Relaxed structures: Sc2InAl2N5

Biaxial strain was applied to Sc2InAl2N5 in the (0001) plane. Positive strain is tensile. Indices refer to the conventional cell of the ordered crystal (R-3m). The atoms and the rest of the lattice relaxed, so that the only stress is the imposed one.

Sc2InAl2N5 (R-3m), -1.2% biaxial strain in the (0001) plane, relaxed in r2SCAN (VASP):
{"group": "R-3m", "cell": {"a": 3.048, "c": 38.063}, "sites": [["Al", "6c", 0, 0, 0.4006], ["In", "3a", 0, 0, 0], ["N", "3b", 0, 0, 0.5], ["N", "6c", 0, 0, 0.0968], ["N", "6c", 0, 0, 0.2952], ["Sc", "6c", 0, 0, 0.2016]]}

Sc2InAl2N5 (R-3m), -1.2% biaxial strain in the (0001) plane, relaxed in PBEsol (VASP):
{"group": "R-3m", "cell": {"a": 3.04, "c": 37.928}, "sites": [["Al", "6c", 0, 0, 0.4008], ["In", "3a", 0, 0, 0], ["N", "3b", 0, 0, 0.5], ["N", "6c", 0, 0, 0.0972], ["N", "6c", 0, 0, 0.295], ["Sc", "6c", 0, 0, 0.2014]]}

Sc2InAl2N5 (R-3m), -2.4% biaxial strain in the (0001) plane, relaxed in r2SCAN (VASP):
{"group": "R-3m", "cell": {"a": 3.011, "c": 38.234}, "sites": [["Al", "6c", 0, 0, 0.4006], ["In", "3a", 0, 0, 0], ["N", "3b", 0, 0, 0.5], ["N", "6c", 0, 0, 0.0967], ["N", "6c", 0, 0, 0.2951], ["Sc", "6c", 0, 0, 0.2016]]}

Sc2InAl2N5 (R-3m), -2.4% biaxial strain in the (0001) plane, relaxed in PBEsol (VASP):
{"group": "R-3m", "cell": {"a": 3.003, "c": 38.111}, "sites": [["Al", "6c", 0, 0, 0.4008], ["In", "3a", 0, 0, 0], ["N", "3b", 0, 0, 0.5], ["N", "6c", 0, 0, 0.0971], ["N", "6c", 0, 0, 0.2949], ["Sc", "6c", 0, 0, 0.2014]]}

Sc2InAl2N5 (R-3m), -3.6% biaxial strain in the (0001) plane, relaxed in r2SCAN (VASP):
{"group": "R-3m", "cell": {"a": 2.974, "c": 38.407}, "sites": [["Al", "6c", 0, 0, 0.4006], ["In", "3a", 0, 0, 0], ["N", "3b", 0, 0, 0.5], ["N", "6c", 0, 0, 0.0966], ["N", "6c", 0, 0, 0.295], ["Sc", "6c", 0, 0, 0.2016]]}

Sc2InAl2N5 (R-3m), -3.6% biaxial strain in the (0001) plane, relaxed in PBEsol (VASP):
{"group": "R-3m", "cell": {"a": 2.966, "c": 38.298}, "sites": [["Al", "6c", 0, 0, 0.4008], ["In", "3a", 0, 0, 0], ["N", "3b", 0, 0, 0.5], ["N", "6c", 0, 0, 0.097], ["N", "6c", 0, 0, 0.2949], ["Sc", "6c", 0, 0, 0.2015]]}

Sc2InAl2N5 (R-3m), -3.6% biaxial strain in the (0001) plane, other dimensions held, relaxed in r2SCAN (VASP):
{"group": "R-3m", "cell": {"a": 2.974, "c": 37.896}, "sites": [["Al", "6c", 0, 0, 0.4005], ["In", "3a", 0, 0, 0], ["N", "3b", 0, 0, 0.5], ["N", "6c", 0, 0, 0.0966], ["N", "6c", 0, 0, 0.2951], ["Sc", "6c", 0, 0, 0.2017]]}

Sc2InAl2N5 (R-3m), -3.6% biaxial strain in the (0001) plane, other dimensions held, relaxed in PBEsol (VASP):
{"group": "R-3m", "cell": {"a": 2.966, "c": 37.746}, "sites": [["Al", "6c", 0, 0, 0.4008], ["In", "3a", 0, 0, 0], ["N", "3b", 0, 0, 0.5], ["N", "6c", 0, 0, 0.097], ["N", "6c", 0, 0, 0.2949], ["Sc", "6c", 0, 0, 0.2015]]}
